Trigonal Sn2Pt2S7Se from first principles

This crystal was modelled from Sn4S7Se (P3m1; itself made from SnS2 by substitution) by replacing 50% of the Sn by Ge in an ordered pattern, then replacing Ge by Pt.

rev-vdW-DF2: plane-wave DFT (VASP), gave the structure
HSE06: hybrid DFT (VASP), at the rev-vdW-DF2 geometry
LDA: plane-wave DFT (GPAW), at the rev-vdW-DF2 geometry

Computing times, on virtual CPUs of a shared server
Method | k-points | One run
rev-vdW-DF2 (VASP) | 11×11×2 | not given
LDA (GPAW) | 11×11×2 | 5 min on 2 CPUs
HSE06 (VASP) | 6×6×1 | not given
One run is the wall time to compute the 12-atom cell from scratch, at fixed geometry with those k-points, plus any analysis of its bands, orbitals and charges, which differs between methods.

Spin-orbit coupling is left out of the properties listed below, though the crystal holds Pt. The formation energy's elemental references include the S8 molecule.

data_Sn2Pt2S7Se
_symmetry_space_group_name_H-M 'P3m1'
_symmetry_Int_Tables_number 156
_cell_length_a 3.648
_cell_length_b 3.648
_cell_length_c 21.856
_cell_angle_alpha 90
_cell_angle_beta 90
_cell_angle_gamma 120
loop_
_atom_site_label
_atom_site_fract_x
_atom_site_fract_y
_atom_site_fract_z
S1 0.3333 0.6667 0.0525
S2 0.6667 0.3333 0.1756
S3 0.6667 0.3333 0.4496
S4 0.3333 0.6667 0.5584
S5 0.6667 0.3333 0.6824
S6 0.3333 0.6667 0.8195
S7 0.6667 0.3333 0.9438
Se1 0.3333 0.6667 0.3206
Pt1 0 0 0.9981
Sn1 0 0 0.2445
Pt2 0 0 0.504
Sn2 0 0 0.751

Property | Method and value
Band gap (eV) | rev-vdW-DF2 gives 0.50, HSE06 gives 1.22, LDA gives 0.41
Formation energy (eV/atom) | rev-vdW-DF2 gives −0.457
Volume per atom (Å³) | rev-vdW-DF2 gives 21.00

In rev-vdW-DF2 the gap is indirect; the valence edge is mainly S p; the conduction edge is mainly Sn s and S p. Local-orbital LDA in the program SIESTA disagrees on the volume per atom, giving 19.42 Å³.